Relaxed structures: ZrTa2Ir2Ga2

Films of ZrTa2Ir2Ga2 with (10-11) faces were cut to different thicknesses. Each has the bulk's composition, and bare surfaces. Indices refer to the conventional cell of the ordered crystal (R-3m). The in-plane lattice was held at the bulk's, and all atoms relaxed.

ZrTa2Ir2Ga2 (R-3m), relaxed in PBEsol:
{"group": "R-3m", "cell": {"a": 4.307, "c": 23.303}, "sites": [["Ga", "6c", 0, 0, 0.3953], ["Ir", "6c", 0, 0, 0.2381], ["Ta", "6c", 0, 0, 0.1268], ["Zr", "3a", 0, 0, 0]]}

The (10-11) surface of ZrTa2Ir2Ga2 (R-3m), 3.7 Å film, relaxed in r2SCAN:
7
Lattice="8.2497 0.0183 0 -1.1416 4.1689 0 0 0 15.9123" pbc="T T F"
Ga 5.355 3.707 6.596
Ir 1.903 0.521 7.12
Ta 4.316 1.182 7.493
Zr 7.103 1.945 7.956
Ta 1.64 2.69 8.419
Ir 4.053 3.351 8.793
Ga 0.601 0.165 9.316

The (10-11) surface of ZrTa2Ir2Ga2 (R-3m), 3.7 Å film, relaxed in PBEsol:
7
Lattice="8.1566 0.0007 0 -1.1376 4.1542 0 0 0 15.9123" pbc="T T F"
Ga 5.342 3.696 6.547
Ir 1.832 0.502 7.162
Ta 4.266 1.168 7.474
Zr 7.019 1.922 7.956
Ta 1.614 2.675 8.439
Ir 4.049 3.342 8.75
Ga 0.539 0.148 9.365

The (10-11) surface of ZrTa2Ir2Ga2 (R-3m), 7.4 Å film, relaxed in r2SCAN:
14
Lattice="8.2497 0.0183 0 -1.1416 4.1689 0 0 0 19.596" pbc="T T F"
Ga 5.481 3.742 6.651
Ir 1.91 0.523 7.129
Ta 4.375 1.198 7.417
Zr 7.03 1.925 8.205
Ta 1.772 2.726 8.351
Ir 4.151 3.377 8.895
Ga 0.757 0.207 9.357
Ga 5.194 1.422 10.239
Ir 0.659 2.421 10.701
Ta 3.038 3.073 11.245
Zr 6.03 3.892 11.391
Ta 1.576 0.432 12.179
Ir 4.041 1.107 12.467
Ga 7.578 2.075 12.945

The (10-11) surface of ZrTa2Ir2Ga2 (R-3m), 7.4 Å film, relaxed in PBEsol:
14
Lattice="8.1566 0.0007 0 -1.1376 4.1542 0 0 0 19.596" pbc="T T F"
Ga 5.537 3.749 6.653
Ir 1.832 0.502 7.164
Ta 4.321 1.183 7.423
Zr 6.977 1.911 8.203
Ta 1.731 2.707 8.37
Ir 4.116 3.36 8.854
Ga 0.741 0.203 9.402
Ga 5.14 1.408 10.194
Ir 0.628 2.405 10.742
Ta 3.012 3.058 11.226
Zr 5.923 3.855 11.393
Ta 1.56 0.427 12.173
Ir 4.049 1.109 12.432
Ga 7.362 2.016 12.943

The (10-11) surface of ZrTa2Ir2Ga2 (R-3m), 11.1 Å film, relaxed in r2SCAN:
21
Lattice="8.2497 0.0183 0 -1.1416 4.1689 0 0 0 23.2798" pbc="T T F"
Ga 5.54 3.758 6.631
Ir 1.914 0.524 7.161
Ta 4.386 1.201 7.428
Zr 7.089 1.941 8.101
Ta 1.78 2.728 8.38
Ir 4.192 3.389 8.878
Ga 0.662 0.181 9.394
Ga 5.272 1.444 10.22
Ir 0.65 2.419 10.737
Ta 3.098 3.089 11.194
Zr 5.956 3.872 11.64
Ta 1.707 0.467 12.086
Ir 4.154 1.138 12.542
Ga -0.467 2.113 13.059
Ga 4.143 3.375 13.885
Ir 0.613 0.168 14.402
Ta 3.025 0.828 14.9
Zr 5.965 1.634 15.179
Ta 0.419 2.355 15.852
Ir 2.89 3.032 16.119
Ga 6.373 3.986 16.648

The (10-11) surface of ZrTa2Ir2Ga2 (R-3m), 11.1 Å film, relaxed in PBEsol:
21
Lattice="8.1566 0.0007 0 -1.1376 4.1542 0 0 0 23.2798" pbc="T T F"
Ga 5.546 3.752 6.633
Ir 1.85 0.507 7.188
Ta 4.339 1.188 7.434
Zr 7.016 1.921 8.131
Ta 1.746 2.711 8.39
Ir 4.153 3.37 8.866
Ga 0.65 0.178 9.424
Ga 5.224 1.431 10.216
Ir 0.618 2.402 10.755
Ta 3.057 3.07 11.177
Zr 5.881 3.843 11.64
Ta 1.686 0.462 12.103
Ir 4.125 1.13 12.525
Ga -0.482 2.101 13.064
Ga 4.093 3.354 13.856
Ir 0.59 0.162 14.414
Ta 2.997 0.821 14.89
Zr 5.884 1.611 15.148
Ta 0.404 2.344 15.846
Ir 2.893 3.025 16.092
Ga 6.216 3.935 16.647
